Relaxed structures: In3Ga2Al3N8

In In3Ga2Al3N8, one Ga atom in 6 (site 2 of 2) was replaced by Si or Cd. All runs used one cell of 48 atoms, in which the atoms and the lattice relaxed.

In3Ga2Al3N8 (P3m1), relaxed in r2SCAN (VASP):
{"group": "P3m1", "cell": {"a": 3.283, "c": 21.515}, "sites": [["Al", "1a", 0, 0, 0.1234], ["Al", "1b", "1/3", "2/3", 0.0102], ["Al", "1b", "1/3", "2/3", 0.2364], ["Ga", "1a", 0, 0, 0.634], ["Ga", "1b", "1/3", "2/3", 0.753], ["In", "1a", 0, 0, 0.3635], ["In", "1a", 0, 0, 0.8829], ["In", "1b", "1/3", "2/3", 0.5041], ["N", "1a", 0, 0, 0.2106], ["N", "1a", 0, 0, 0.4633], ["N", "1a", 0, 0, 0.7248], ["N", "1a", 0, 0, 0.9848], ["N", "1b", "1/3", "2/3", 0.0975], ["N", "1b", "1/3", "2/3", 0.3231], ["N", "1b", "1/3", "2/3", 0.6056], ["N", "1b", "1/3", "2/3", 0.8427]]}

In3Ga2Al3N8 (P3m1), relaxed in PBEsol (Quantum ESPRESSO):
{"group": "P3m1", "cell": {"a": 3.279, "c": 21.47}, "sites": [["Al", "1a", 0, 0, 0.1233], ["Al", "1c", "2/3", "1/3", 0.0096], ["Al", "1c", "2/3", "1/3", 0.2369], ["Ga", "1a", 0, 0, 0.6336], ["Ga", "1c", "2/3", "1/3", 0.7527], ["In", "1a", 0, 0, 0.3642], ["In", "1a", 0, 0, 0.8826], ["In", "1c", "2/3", "1/3", 0.5041], ["N", "1a", 0, 0, 0.2111], ["N", "1a", 0, 0, 0.4637], ["N", "1a", 0, 0, 0.7246], ["N", "1a", 0, 0, 0.9842], ["N", "1c", "2/3", "1/3", 0.0974], ["N", "1c", "2/3", "1/3", 0.3241], ["N", "1c", "2/3", "1/3", 0.6053], ["N", "1c", "2/3", "1/3", 0.8426]]}

Si substituting for Ga (site 2 of 2) in In3Ga2Al3N8 (P3m1), 1 in 6, relaxed in r2SCAN (VASP):
{"group": "P31m", "cell": {"a": 5.662, "c": 21.598}, "sites": [["Al", "1a", 0, 0, 0.0104], ["Al", "1a", 0, 0, 0.2366], ["Al", "2b", "1/3", "2/3", 0.0099], ["Al", "2b", "1/3", "2/3", 0.2365], ["Al", "3c", 0, 0.3333, 0.1234], ["Ga", "2b", "1/3", "2/3", 0.7541], ["Ga", "3c", 0, 0.3279, 0.6337], ["In", "1a", 0, 0, 0.5026], ["In", "2b", "1/3", "2/3", 0.5054], ["In", "3c", 0, 0.3292, 0.8828], ["In", "3c", 0, 0.3341, 0.3638], ["N", "1a", 0, 0, 0.0971], ["N", "1a", 0, 0, 0.3229], ["N", "1a", 0, 0, 0.6047], ["N", "1a", 0, 0, 0.8339], ["N", "2b", "1/3", "2/3", 0.0966], ["N", "2b", "1/3", "2/3", 0.3225], ["N", "2b", "1/3", "2/3", 0.6097], ["N", "2b", "1/3", "2/3", 0.842], ["N", "3c", 0, 0.3037, 0.7268], ["N", "3c", 0, 0.3319, 0.984], ["N", "3c", 0, 0.3334, 0.2101], ["N", "3c", 0, 0.336, 0.4636], ["Si", "1a", 0, 0, 0.7538]]}

Si substituting for Ga (site 2 of 2) in In3Ga2Al3N8 (P3m1), 1 in 6, relaxed in PBEsol (Quantum ESPRESSO):
{"group": "P31m", "cell": {"a": 5.655, "c": 21.543}, "sites": [["Al", "1a", 0, 0, 0.0098], ["Al", "1a", 0, 0, 0.2372], ["Al", "2b", "1/3", "2/3", 0.0092], ["Al", "2b", "1/3", "2/3", 0.237], ["Al", "3c", 0, 0.3333, 0.1234], ["Ga", "2b", "1/3", "2/3", 0.7538], ["Ga", "3c", 0, 0.3282, 0.6332], ["In", "1a", 0, 0, 0.5027], ["In", "2b", "1/3", "2/3", 0.5054], ["In", "3c", 0, 0.3294, 0.8825], ["In", "3c", 0, 0.3341, 0.3645], ["N", "1a", 0, 0, 0.097], ["N", "1a", 0, 0, 0.324], ["N", "1a", 0, 0, 0.6044], ["N", "1a", 0, 0, 0.8341], ["N", "2b", "1/3", "2/3", 0.0966], ["N", "2b", "1/3", "2/3", 0.3236], ["N", "2b", "1/3", "2/3", 0.6092], ["N", "2b", "1/3", "2/3", 0.8419], ["N", "3c", 0, 0.3048, 0.7264], ["N", "3c", 0, 0.3319, 0.9832], ["N", "3c", 0, 0.3334, 0.2106], ["N", "3c", 0, 0.3359, 0.464], ["Si", "1a", 0, 0, 0.7534]]}

Cd substituting for Ga (site 2 of 2) in In3Ga2Al3N8 (P3m1), 1 in 6, relaxed in r2SCAN (VASP):
{"group": "P31m", "cell": {"a": 5.712, "c": 21.607}, "sites": [["Al", "1a", 0, 0, 0.011], ["Al", "1a", 0, 0, 0.2354], ["Al", "2b", "1/3", "2/3", 0.0125], ["Al", "2b", "1/3", "2/3", 0.2354], ["Al", "3c", 0, 0.333, 0.1238], ["Cd", "1a", 0, 0, 0.7526], ["Ga", "2b", "1/3", "2/3", 0.7525], ["Ga", "3c", 0, 0.3402, 0.6324], ["In", "1a", 0, 0, 0.5049], ["In", "2b", "1/3", "2/3", 0.5019], ["In", "3c", 0, 0.3326, 0.3626], ["In", "3c", 0, 0.3398, 0.8856], ["N", "1a", 0, 0, 0.0987], ["N", "1a", 0, 0, 0.3222], ["N", "1a", 0, 0, 0.6056], ["N", "1a", 0, 0, 0.8546], ["N", "2b", "1/3", "2/3", 0.0998], ["N", "2b", "1/3", "2/3", 0.3225], ["N", "2b", "1/3", "2/3", 0.6012], ["N", "2b", "1/3", "2/3", 0.843], ["N", "3c", 0, 0.3304, 0.4615], ["N", "3c", 0, 0.333, 0.2111], ["N", "3c", 0, 0.3366, 0.988], ["N", "3c", 0, 0.3713, 0.7209]]}

Cd substituting for Ga (site 2 of 2) in In3Ga2Al3N8 (P3m1), 1 in 6, relaxed in PBEsol (Quantum ESPRESSO):
{"group": "P31m", "cell": {"a": 5.7, "c": 21.552}, "sites": [["Al", "1a", 0, 0, 0.0102], ["Al", "1a", 0, 0, 0.2358], ["Al", "2b", "1/3", "2/3", 0.0119], ["Al", "2b", "1/3", "2/3", 0.2358], ["Al", "3c", 0, 0.3329, 0.1236], ["Cd", "1a", 0, 0, 0.7524], ["Ga", "2b", "1/3", "2/3", 0.7523], ["Ga", "3c", 0, 0.3396, 0.6322], ["In", "1a", 0, 0, 0.505], ["In", "2b", "1/3", "2/3", 0.5021], ["In", "3c", 0, 0.3326, 0.3633], ["In", "3c", 0, 0.3396, 0.8852], ["N", "1a", 0, 0, 0.0985], ["N", "1a", 0, 0, 0.3232], ["N", "1a", 0, 0, 0.6053], ["N", "1a", 0, 0, 0.8539], ["N", "2b", "1/3", "2/3", 0.0996], ["N", "2b", "1/3", "2/3", 0.3235], ["N", "2b", "1/3", "2/3", 0.6012], ["N", "2b", "1/3", "2/3", 0.8429], ["N", "3c", 0, 0.3305, 0.4619], ["N", "3c", 0, 0.333, 0.2115], ["N", "3c", 0, 0.3365, 0.9873], ["N", "3c", 0, 0.3691, 0.7209]]}
